Relaxed structures: PdTaF6

In a sheet of PdTaF6, one F atom in 24 (site 1 of 2) was replaced by O or Cl. All runs used one cell of 32 atoms, in which the atoms and the in-plane lattice relaxed.

A sheet of PdTaF6, relaxed in r2SCAN:
32
Lattice="10.022 5.8397 0 -10.022 5.8397 0 0 0 16.4981" pbc="T T F"
F -1.433 2.92 6.707
F 3.578 2.92 6.707
F -1.433 8.76 6.707
F 3.578 8.76 6.707
F 1.38 1.548 7.498
F -3.631 4.292 7.498
F 1.38 4.292 7.498
F 6.391 4.292 7.498
F -3.631 7.388 7.498
F 1.38 7.388 7.498
F 6.391 7.388 7.498
F 1.38 10.132 7.498
Pd 0 0 8.249
Ta -2.506 2.92 8.249
Ta 2.506 2.92 8.249
Pd -5.011 5.84 8.249
Pd 0 5.84 8.249
Pd 5.011 5.84 8.249
Ta -2.506 8.76 8.249
Ta 2.506 8.76 8.249
F -1.38 1.548 9
F -6.391 4.292 9
F -1.38 4.292 9
F 3.631 4.292 9
F -6.391 7.388 9
F -1.38 7.388 9
F 3.631 7.388 9
F -1.38 10.132 9
F -3.578 2.92 9.791
F 1.433 2.92 9.791
F -3.578 8.76 9.791
F 1.433 8.76 9.791

A sheet of PdTaF6, relaxed in PBEsol:
32
Lattice="10.7505 5.8016 0 -10.7505 5.8016 0 0 0 16.4981" pbc="T T F"
F -1.91 2.901 6.539
F 3.465 2.901 6.539
F -1.91 8.702 6.539
F 3.465 8.702 6.539
F 1.443 1.533 7.698
F -3.933 4.268 7.698
F 1.443 4.268 7.698
F 6.818 4.268 7.698
F -3.933 7.335 7.698
F 1.443 7.335 7.698
F 6.818 7.335 7.698
F 1.443 10.07 7.698
Pd 0 0 8.249
Ta -2.688 2.901 8.249
Ta 2.688 2.901 8.249
Pd -5.375 5.802 8.249
Pd 0 5.802 8.249
Pd 5.375 5.802 8.249
Ta -2.688 8.702 8.249
Ta 2.688 8.702 8.249
F -1.443 1.533 8.8
F -6.818 4.268 8.8
F -1.443 4.268 8.8
F 3.933 4.268 8.8
F -6.818 7.335 8.8
F -1.443 7.335 8.8
F 3.933 7.335 8.8
F -1.443 10.07 8.8
F -3.465 2.901 9.959
F 1.91 2.901 9.959
F -3.465 8.702 9.959
F 1.91 8.702 9.959

A sheet of PdTaF6, relaxed in r2SCAN+rVV10:
32
Lattice="9.6918 5.7679 0 -9.6918 5.7679 0 0 0 16.4981" pbc="T T F"
F -1.23 2.884 6.798
F 3.616 2.884 6.798
F -1.23 8.652 6.798
F 3.616 8.652 6.798
F 1.364 1.51 7.413
F -3.482 4.258 7.413
F 1.364 4.258 7.413
F 6.209 4.258 7.413
F -3.482 7.278 7.413
F 1.364 7.278 7.413
F 6.209 7.278 7.413
F 1.364 10.026 7.413
Pd 0 0 8.249
Ta -2.423 2.884 8.249
Ta 2.423 2.884 8.249
Pd -4.846 5.768 8.249
Pd 0 5.768 8.249
Pd 4.846 5.768 8.249
Ta -2.423 8.652 8.249
Ta 2.423 8.652 8.249
F -1.364 1.51 9.085
F -6.209 4.258 9.085
F -1.364 4.258 9.085
F 3.482 4.258 9.085
F -6.209 7.278 9.085
F -1.364 7.278 9.085
F 3.482 7.278 9.085
F -1.364 10.026 9.085
F -3.616 2.884 9.7
F 1.23 2.884 9.7
F -3.616 8.652 9.7
F 1.23 8.652 9.7

O substituting for F (site 1 of 2) in a sheet of PdTaF6, 1 in 24, relaxed in r2SCAN:
32
Lattice="10.3633 5.5727 0 -10.4309 5.6921 0 0 0 16.4981" pbc="T T F"
F -1.994 8.291 6.413
F -2.008 2.844 6.582
F 3.371 3.008 6.564
F 3.514 8.257 6.635
F 1.086 1.821 7.535
F 1.708 10.036 7.523
F 1.103 7.378 7.574
F -4.182 7.369 7.653
F 6.857 4.358 7.752
F 6.171 7.363 7.75
F -3.615 4.484 7.917
F 1.741 4.464 7.937
Pd 0.057 0.036 8.119
Ta -2.631 8.434 8.168
Ta 2.547 8.457 8.229
Ta 2.692 2.666 8.296
Ta -2.664 2.822 8.334
Pd 0.044 5.571 8.267
Pd 5.094 5.579 8.349
Pd -5.294 5.697 8.279
O -6.832 6.813 8.571
F -1.693 6.793 8.604
F -1.757 1.186 8.73
F -1.091 9.465 8.665
F -1.143 3.835 8.921
F -6.35 3.991 8.9
F 3.409 6.892 8.938
F 4.126 3.814 9.013
F 1.773 2.767 9.945
F -3.302 8.472 9.916
F 1.647 8.721 9.852
F -3.431 2.919 10.042

O substituting for F (site 1 of 2) in a sheet of PdTaF6, 1 in 24, relaxed in PBEsol:
32
Lattice="10.6652 5.5032 0 -10.8007 5.7437 0 0 0 16.4981" pbc="T T F"
F -2.396 8.492 6.325
F -2.441 3.102 6.535
F 3.399 3.119 6.523
F 3.616 8.38 6.683
F 1.224 1.712 7.405
F 1.248 7.271 7.503
F 1.634 9.957 7.591
F -4.296 7.295 7.781
F 6.362 7.255 7.94
F 6.935 4.26 8.025
F 1.67 4.375 7.965
Pd -10.718 5.776 7.98
Pd 0.039 5.576 8.147
Ta 2.754 2.642 8.236
Ta -2.764 8.438 8.162
F -3.889 4.44 8.325
F -1.645 6.863 8.318
Ta 2.59 8.423 8.254
F -1.683 1.265 8.39
Ta -2.761 2.846 8.364
Pd -5.535 5.721 8.403
Pd 5.206 5.536 8.466
O -7.027 6.908 8.457
F -1.235 9.55 8.524
F -1.229 3.928 8.785
F 3.554 6.89 8.908
F 4.099 3.853 9.034
F -6.726 4.11 9.021
F 1.815 2.587 9.878
F 1.642 8.531 9.869
F -3.168 8.296 9.987
F -3.174 2.672 10.185

O substituting for F (site 1 of 2) in a sheet of PdTaF6, 1 in 24, relaxed in r2SCAN+rVV10:
32
Lattice="10.1056 5.5183 0 -10.1762 5.6452 0 0 0 16.4981" pbc="T T F"
F -1.793 8.157 6.503
F -1.821 2.754 6.622
F 3.391 2.965 6.595
F 3.443 8.124 6.641
F 1.032 1.827 7.469
F 1.694 9.972 7.489
F -4.1 7.326 7.583
F 1.001 7.339 7.572
F 6.73 4.34 7.67
F 6.004 7.296 7.657
F -3.466 4.466 7.8
F 1.721 4.454 7.874
Pd 0.056 0.045 8.148
Pd -5.144 5.642 8.243
Ta -2.566 8.366 8.195
Ta 2.473 8.378 8.225
Ta 2.619 2.642 8.291
Ta -2.596 2.788 8.323
Pd 0.022 5.522 8.303
Pd 4.965 5.521 8.319
O -6.689 6.725 8.608
F -1.713 6.709 8.736
F -1.761 1.144 8.822
F -1.049 9.381 8.78
F -6.139 3.928 8.895
F -1.094 3.775 8.996
F 3.283 6.801 8.963
F 4.039 3.771 9.062
F 1.572 8.692 9.838
F 1.634 2.774 9.898
F -3.358 8.457 9.887
F -3.485 2.957 9.963

Cl substituting for F (site 1 of 2) in a sheet of PdTaF6, 1 in 24, relaxed in r2SCAN:
32
Lattice="10.6742 5.8404 0 -10.5067 5.5674 0 0 0 16.4981" pbc="T T F"
F -2.042 2.833 6.336
F -1.961 8.515 6.394
F 3.66 8.707 6.608
F 3.744 2.773 6.862
F 1.304 3.861 7.402
F -4.181 3.914 7.578
F 1.313 9.624 7.58
F 6.414 3.937 7.742
F 1.935 6.938 7.657
F 7.069 7.05 7.805
F 1.836 1.229 7.939
F -3.46 6.853 7.92
Pd 0.164 5.676 8.026
Ta -2.653 2.857 8.108
Pd 0.017 0.014 8.158
Ta -2.505 8.501 8.188
Pd 5.343 5.754 8.32
Ta 2.777 8.568 8.258
Ta 2.658 2.913 8.385
F -1.641 4.467 8.426
Pd -5.233 5.625 8.505
F -1.587 10.177 8.469
F -0.911 7.512 8.63
F -1.12 1.83 8.669
F 3.504 4.595 8.791
F -7.025 4.331 8.865
F 4.259 7.54 8.947
Cl -6.201 7.367 9.74
F -3.311 2.9 9.866
F 1.571 3.059 9.908
F 1.874 8.4 9.893
F -3.014 8.5 9.994

Cl substituting for F (site 1 of 2) in a sheet of PdTaF6, 1 in 24, relaxed in PBEsol:
32
Lattice="10.9966 5.8199 0 -10.8367 5.5708 0 0 0 16.4981" pbc="T T F"
F -2.355 2.726 6.22
F -2.248 8.426 6.271
F 3.622 8.604 6.62
F 3.711 2.637 6.847
F 1.369 3.892 7.54
F -4.287 3.96 7.636
F 1.408 9.662 7.743
F 6.648 3.996 7.761
F 1.893 6.955 7.845
F 7.193 7.068 7.932
Ta -2.749 2.859 8.049
Pd 0.146 5.668 8.004
F -3.651 6.884 7.987
F 1.795 1.258 8.127
Ta -2.613 8.501 8.11
Pd 0.012 0.013 8.15
F -1.638 4.429 8.178
Pd 5.507 5.743 8.331
Ta 2.867 8.549 8.34
F -1.579 10.127 8.251
Ta 2.755 2.9 8.44
F -1.21 1.784 8.496
Pd -5.385 5.626 8.522
F -1.031 7.454 8.462
F 3.724 4.547 8.704
F -7.124 4.294 8.835
F 4.343 7.453 8.939
Cl -6.398 7.312 9.702
F -3.203 3.013 9.866
F 2.095 8.472 10.049
F -2.984 8.588 9.95
F 1.845 3.156 10.064

Cl substituting for F (site 1 of 2) in a sheet of PdTaF6, 1 in 24, relaxed in r2SCAN+rVV10:
32
Lattice="10.4044 5.8139 0 -10.2088 5.4829 0 0 0 16.4981" pbc="T T F"
F -1.739 2.847 6.473
F -1.626 8.502 6.556
F 3.613 8.682 6.571
F 3.7 2.781 6.812
F 1.239 3.834 7.294
F -4.039 3.863 7.471
F 1.222 9.517 7.525
F 1.918 6.854 7.582
F 6.265 3.883 7.684
F 6.965 6.977 7.71
F 1.776 1.209 7.828
F -3.28 6.753 7.842
Pd 0.168 5.61 8.073
Pd -0.015 0.013 8.221
Ta -2.566 2.822 8.156
Ta 2.711 8.499 8.205
Ta 2.577 2.893 8.308
Pd 5.235 5.71 8.262
Ta -2.382 8.397 8.269
Pd -5.075 5.562 8.437
F -1.615 4.433 8.616
F -1.56 10.092 8.698
F -6.88 4.31 8.833
F 3.39 4.584 8.751
F -0.828 7.41 8.833
F -1.097 1.798 8.872
F 4.214 7.512 8.905
Cl -6.03 7.278 9.71
F -3.422 2.823 9.826
F 1.432 3.033 9.791
F 1.805 8.294 9.834
F -3.043 8.326 10.022
